Relaxed structures: Ti4C2GeSn

In Ti4C2GeSn, one Sn atom in 4 was replaced by Mg, Zn or In. All runs used one cell of 32 atoms, in which the atoms and the lattice relaxed.

Ti4C2GeSn (P-6m2), relaxed in BEEF-vdW (VASP):
{"group": "P-6m2", "cell": {"a": 3.138, "c": 13.392}, "sites": [["C", "2i", "2/3", "1/3", 0.2597], ["Ge", "1d", "1/3", "2/3", 0.5], ["Sn", "1a", 0, 0, 0], ["Ti", "2g", 0, 0, 0.3452], ["Ti", "2h", "1/3", "2/3", 0.1756]]}

Ti4C2GeSn (P-6m2), relaxed in r2SCAN+SOC (our DFT code):
{"group": "P-6m2", "cell": {"a": 3.127, "c": 13.303}, "sites": [["C", "2h", "1/3", "2/3", 0.2598], ["Ge", "1f", "2/3", "1/3", 0.5], ["Sn", "1a", 0, 0, 0], ["Ti", "2g", 0, 0, 0.3456], ["Ti", "2i", "2/3", "1/3", 0.1754]]}

Ti4C2GeSn (P-6m2), relaxed in HSE06 (our DFT code):
{"group": "P-6m2", "cell": {"a": 3.108, "c": 13.272}, "sites": [["C", "2i", "2/3", "1/3", 0.2596], ["Ge", "1d", "1/3", "2/3", 0.5], ["Sn", "1a", 0, 0, 0], ["Ti", "2g", 0, 0, 0.345], ["Ti", "2h", "1/3", "2/3", 0.1757]]}

Mg substituting for Sn in Ti4C2GeSn (P-6m2), 1 in 4, relaxed in r2SCAN (our DFT code):
{"group": "P-6m2", "cell": {"a": 6.227, "c": 13.423}, "sites": [["C", "2h", "1/3", "2/3", 0.2597], ["C", "6n", 0.334, 0.167, 0.261], ["Ge", "1f", "2/3", "1/3", 0.5], ["Ge", "3k", 0.167, 0.3339, 0.5], ["Mg", "1a", 0, 0, 0], ["Sn", "3j", 0.0016, 0.5008, 0], ["Ti", "2g", 0, 0, 0.3465], ["Ti", "2i", "2/3", "1/3", 0.1762], ["Ti", "6n", 0.1656, 0.3312, 0.1781], ["Ti", "6n", 0.5003, 0.0006, 0.3462]]}

Mg substituting for Sn in Ti4C2GeSn (P-6m2), 1 in 4, relaxed in PBEsol (our DFT code):
{"group": "P-6m2", "cell": {"a": 6.174, "c": 13.353}, "sites": [["C", "2h", "1/3", "2/3", 0.2595], ["C", "6n", 0.334, 0.167, 0.2605], ["Ge", "1f", "2/3", "1/3", 0.5], ["Ge", "3k", 0.1668, 0.3336, 0.5], ["Mg", "1a", 0, 0, 0], ["Sn", "3j", 0.0016, 0.5008, 0], ["Ti", "2g", 0, 0, 0.3459], ["Ti", "2i", "2/3", "1/3", 0.1759], ["Ti", "6n", 0.166, 0.3319, 0.1776], ["Ti", "6n", 0.5003, 0.0006, 0.3459]]}

Mg substituting for Sn in Ti4C2GeSn (P-6m2), 1 in 4, relaxed in BEEF-vdW (VASP):
{"group": "P-6m2", "cell": {"a": 6.247, "c": 13.503}, "sites": [["C", "2h", "1/3", "2/3", 0.2594], ["C", "6n", 0.334, 0.167, 0.2607], ["Ge", "1f", "2/3", "1/3", 0.5], ["Ge", "3k", 0.1669, 0.3337, 0.5], ["Mg", "1a", 0, 0, 0], ["Sn", "3j", 0.0014, 0.5007, 0], ["Ti", "2g", 0, 0, 0.3457], ["Ti", "2i", "2/3", "1/3", 0.1763], ["Ti", "6n", 0.1657, 0.3314, 0.1779], ["Ti", "6n", 0.5002, 0.0005, 0.3456]]}

Mg substituting for Sn in Ti4C2GeSn (P-6m2), 1 in 4, relaxed in r2SCAN+SOC (our DFT code):
{"group": "P-6m2", "cell": {"a": 6.226, "c": 13.423}, "sites": [["C", "2h", "1/3", "2/3", 0.2597], ["C", "6n", 0.334, 0.167, 0.261], ["Ge", "1f", "2/3", "1/3", 0.5], ["Ge", "3k", 0.1669, 0.3339, 0.5], ["Mg", "1a", 0, 0, 0], ["Sn", "3j", 0.0016, 0.5008, 0], ["Ti", "2g", 0, 0, 0.3464], ["Ti", "2i", "2/3", "1/3", 0.1761], ["Ti", "6n", 0.1656, 0.3312, 0.178], ["Ti", "6n", 0.5003, 0.0006, 0.3462]]}

Mg substituting for Sn in Ti4C2GeSn (P-6m2), 1 in 4, relaxed in HSE06 (our DFT code):
{"group": "P-6m2", "cell": {"a": 6.19, "c": 13.386}, "sites": [["C", "2h", "1/3", "2/3", 0.2592], ["C", "6n", 0.3339, 0.1669, 0.2607], ["Ge", "1f", "2/3", "1/3", 0.5], ["Ge", "3k", 0.1672, 0.3344, 0.5], ["Mg", "1a", 0, 0, 0], ["Sn", "3j", 0.0019, 0.5009, 0], ["Ti", "2g", 0, 0, 0.346], ["Ti", "2i", "2/3", "1/3", 0.1762], ["Ti", "6n", 0.1653, 0.3307, 0.1782], ["Ti", "6n", 0.5003, 0.0007, 0.3455]]}

Zn substituting for Sn in Ti4C2GeSn (P-6m2), 1 in 4, relaxed in r2SCAN (our DFT code):
{"group": "P-6m2", "cell": {"a": 6.22, "c": 13.307}, "sites": [["C", "2h", "1/3", "2/3", 0.257], ["C", "6n", 0.3335, 0.1668, 0.259], ["Ge", "1f", "2/3", "1/3", 0.5], ["Ge", "3k", 0.1671, 0.3343, 0.5], ["Sn", "3j", 0.0004, 0.5002, 0], ["Ti", "2g", 0, 0, 0.3453], ["Ti", "2i", "2/3", "1/3", 0.1751], ["Ti", "6n", 0.0006, 0.5003, 0.3448], ["Ti", "6n", 0.1645, 0.329, 0.1743], ["Zn", "1a", 0, 0, 0]]}

Zn substituting for Sn in Ti4C2GeSn (P-6m2), 1 in 4, relaxed in PBEsol (our DFT code):
{"group": "P-6m2", "cell": {"a": 6.165, "c": 13.245}, "sites": [["C", "2h", "1/3", "2/3", 0.2567], ["C", "6n", 0.3335, 0.1667, 0.2587], ["Ge", "1f", "2/3", "1/3", 0.5], ["Ge", "3k", 0.1671, 0.3341, 0.5], ["Sn", "3j", 0.0003, 0.5002, 0], ["Ti", "2g", 0, 0, 0.3448], ["Ti", "2i", "2/3", "1/3", 0.1748], ["Ti", "6n", 0.0006, 0.5003, 0.3445], ["Ti", "6n", 0.1647, 0.3294, 0.1739], ["Zn", "1a", 0, 0, 0]]}

Zn substituting for Sn in Ti4C2GeSn (P-6m2), 1 in 4, relaxed in BEEF-vdW (VASP):
{"group": "P-6m2", "cell": {"a": 6.241, "c": 13.401}, "sites": [["C", "2h", "1/3", "2/3", 0.257], ["C", "6n", 0.3335, 0.1668, 0.259], ["Ge", "1f", "2/3", "1/3", 0.5], ["Ge", "3k", 0.1671, 0.3341, 0.5], ["Sn", "3j", 0.0004, 0.5002, 0], ["Ti", "2g", 0, 0, 0.3447], ["Ti", "2i", "2/3", "1/3", 0.1753], ["Ti", "6n", 0.0005, 0.5003, 0.3443], ["Ti", "6n", 0.1647, 0.3293, 0.1746], ["Zn", "1a", 0, 0, 0]]}

Zn substituting for Sn in Ti4C2GeSn (P-6m2), 1 in 4, relaxed in r2SCAN+SOC (our DFT code):
{"group": "P-6m2", "cell": {"a": 6.219, "c": 13.307}, "sites": [["C", "2h", "1/3", "2/3", 0.257], ["C", "6n", 0.3335, 0.1668, 0.259], ["Ge", "1f", "2/3", "1/3", 0.5], ["Ge", "3k", 0.1671, 0.3342, 0.5], ["Sn", "3j", 0.0004, 0.5002, 0], ["Ti", "2g", 0, 0, 0.3453], ["Ti", "2i", "2/3", "1/3", 0.175], ["Ti", "6n", 0.0005, 0.5003, 0.3448], ["Ti", "6n", 0.1645, 0.329, 0.1742], ["Zn", "1a", 0, 0, 0]]}

Zn substituting for Sn in Ti4C2GeSn (P-6m2), 1 in 4, relaxed in HSE06 (our DFT code):
{"group": "P-6m2", "cell": {"a": 6.184, "c": 13.282}, "sites": [["C", "2h", "1/3", "2/3", 0.2569], ["C", "6n", 0.3336, 0.1668, 0.2589], ["Ge", "1f", "2/3", "1/3", 0.5], ["Ge", "3k", 0.1672, 0.3343, 0.5], ["Sn", "3j", 0.0008, 0.5004, 0], ["Ti", "2g", 0, 0, 0.3447], ["Ti", "2i", "2/3", "1/3", 0.1754], ["Ti", "6n", 0.0004, 0.5002, 0.3443], ["Ti", "6n", 0.1646, 0.3291, 0.1749], ["Zn", "1a", 0, 0, 0]]}

In substituting for Sn in Ti4C2GeSn (P-6m2), 1 in 4, relaxed in r2SCAN (our DFT code):
{"group": "P-6m2", "cell": {"a": 6.249, "c": 13.346}, "sites": [["C", "2h", "1/3", "2/3", 0.2601], ["C", "6n", 0.3337, 0.1669, 0.2603], ["Ge", "1f", "2/3", "1/3", 0.5], ["Ge", "3k", 0.1664, 0.3328, 0.5], ["In", "1a", 0, 0, 0], ["Sn", "3j", 0.001, 0.5005, 0], ["Ti", "2g", 0, 0, 0.3459], ["Ti", "2i", "2/3", "1/3", 0.176], ["Ti", "6n", 0.1664, 0.3328, 0.1767], ["Ti", "6n", 0.5001, 0.0001, 0.346]]}

In substituting for Sn in Ti4C2GeSn (P-6m2), 1 in 4, relaxed in PBEsol (our DFT code):
{"group": "P-6m2", "cell": {"a": 6.193, "c": 13.281}, "sites": [["C", "2h", "1/3", "2/3", 0.2597], ["C", "6n", 0.3337, 0.1669, 0.2599], ["Ge", "1f", "2/3", "1/3", 0.5], ["Ge", "3k", 0.1663, 0.3326, 0.5], ["In", "1a", 0, 0, 0], ["Sn", "3j", 0.0009, 0.5005, 0], ["Ti", "2g", 0, 0, 0.3455], ["Ti", "2i", "2/3", "1/3", 0.1756], ["Ti", "6n", 0.1665, 0.333, 0.1763], ["Ti", "6n", 0.5001, 0.0001, 0.3456]]}

In substituting for Sn in Ti4C2GeSn (P-6m2), 1 in 4, relaxed in BEEF-vdW (VASP):
{"group": "P-6m2", "cell": {"a": 6.269, "c": 13.436}, "sites": [["C", "2h", "1/3", "2/3", 0.2599], ["C", "6n", 0.3337, 0.1669, 0.2601], ["Ge", "1f", "2/3", "1/3", 0.5], ["Ge", "3k", 0.1663, 0.3326, 0.5], ["In", "1a", 0, 0, 0], ["Sn", "3j", 0.001, 0.5005, 0], ["Ti", "2g", 0, 0, 0.3453], ["Ti", "2i", "2/3", "1/3", 0.1761], ["Ti", "6n", 0.1665, 0.3329, 0.1769], ["Ti", "6n", 0.5001, 0.0002, 0.3455]]}

In substituting for Sn in Ti4C2GeSn (P-6m2), 1 in 4, relaxed in r2SCAN+SOC (our DFT code):
{"group": "P-6m2", "cell": {"a": 6.248, "c": 13.345}, "sites": [["C", "2h", "1/3", "2/3", 0.26], ["C", "6n", 0.3337, 0.1669, 0.2602], ["Ge", "1f", "2/3", "1/3", 0.5], ["Ge", "3k", 0.1664, 0.3328, 0.5], ["In", "1a", 0, 0, 0], ["Sn", "3j", 0.0011, 0.5005, 0], ["Ti", "2g", 0, 0, 0.3458], ["Ti", "2i", "2/3", "1/3", 0.1759], ["Ti", "6n", 0.1664, 0.3327, 0.1766], ["Ti", "6n", 0.5001, 0.0001, 0.3459]]}

In substituting for Sn in Ti4C2GeSn (P-6m2), 1 in 4, relaxed in HSE06 (our DFT code):
{"group": "P-6m2", "cell": {"a": 6.21, "c": 13.314}, "sites": [["C", "2h", "1/3", "2/3", 0.2597], ["C", "6n", 0.3338, 0.1669, 0.26], ["Ge", "1f", "2/3", "1/3", 0.5], ["Ge", "3k", 0.1664, 0.3327, 0.5], ["In", "1a", 0, 0, 0], ["Sn", "3j", 0.0011, 0.5005, 0], ["Ti", "2g", 0, 0, 0.3452], ["Ti", "2i", "2/3", "1/3", 0.1761], ["Ti", "6n", 0.1664, 0.3327, 0.1769], ["Ti", "6n", 0.5001, 0.0002, 0.3453]]}
